MnCu2F6 (P21/c)

The starting structure is that of Li2CrF6 (P21/c), with Cr replaced by Mn, and Li replaced by Cu.

VASP relaxed the atoms and the lattice in PBE+U, with PBE PAW potentials (F, Mn_pv, Cu), a 520 eV cutoff, Gaussian smearing of 0.05 eV, U = 3.9 eV on Mn d and 5×5×2 k-points along the computed cell's own vectors. r2SCAN was run once at that geometry, with no U, from the same starting spins. The spins are collinear and spin–orbit coupling is left out, so no moment has an orbital part. An atom's moment is the part within a sphere round it, so the atoms' moments needn't add up to the cell's. In a test, such moments on V to Ni lay typically 0.2 to 0.4 μB from measured ordered moments. In a test, a search of spin orders like the one below ended with antiparallel spins for three in four known antiferromagnets, and with parallel ones for seven in eight ferromagnets.

Computing times, on virtual CPUs of a shared Intel Xeon server
Method | k-points | Work | Runs | Total CPU time
PBE+U (VASP) | 5×5×2 | 1 cell of 18 atoms, relaxed | 12 | 3.5 h
r2SCAN (VASP) | 5×5×2 | 1 cell of 18 atoms, fixed geometry | 1 | 50 min
A total includes any relaxation, mostly from another method's geometry, and further runs for band edges, spin states, other properties or references, whose cells and meshes can differ.

In a metal, r2SCAN tends to overstate moments. The PBE+U formation energy is against the pure elements, each relaxed by the same method but with no U on Mn. It includes the fitted corrections of Wang et al. (2021) that the Materials Project uses: −0.462 eV for each F and −1.668 eV for each Mn. In a test on known compounds, such values lay typically 0.05 eV per atom from measured enthalpies, and over 0.18 in one case of ten. It doesn't show whether the crystal is stable against other compounds.

The crystal is monoclinic, P21/c (No. 14), with a = 4.761 Å, b = 4.762 Å, c = 10.688 Å, β = 111.5°. These and the sites are of the conventional cell, and the computed one has 18 atoms.

Element | Site | Position | Spin moment in PBE+U (μB) | Spin moment in r2SCAN (μB)
F | 4e | 0.0564, 0.2785, 0.3429 | −0.06 | −0.03
F | 4e | 0.7107, 0.3004, 0.0164 | −0.05 | −0.03
F | 4e | 0.3731, 0.1861, 0.1730 | −0.07 | −0.05
Mn | 2a | 0, 0, 0 | 4.55 | 4.45
Cu | 4e | 0.6627, 0.4907, 0.1687 | −0.67 | −0.70

Property | Method and value
Net spin moment of the 18-atom cell | PBE+U gives 6.00 μB, r2SCAN gives 6.00 μB
Formation energy | PBE+U gives −2.204 eV/atom
Volume | PBE+U gives 12.53 Å³ per atom

In PBE+U the state given has antiparallel spins that don't cancel, and no gap or one of under 0.1 eV. Its spins started with sizes of 5 μB on Mn and 1 μB on Cu. The crystal was first relaxed from a start with parallel spins, and two other patterns of signs were then tried at that geometry. The lower lay 55 meV per atom of Cu or Mn below the first state, so it was relaxed in its turn and is the one given. The first had parallel spins, with a net moment of 13.91 μB for this cell. An order that wasn't tried may lie lower. The relaxation kept the symmetry of the atoms and their starting spins. Any distortions of under 0.02 Å were then averaged out.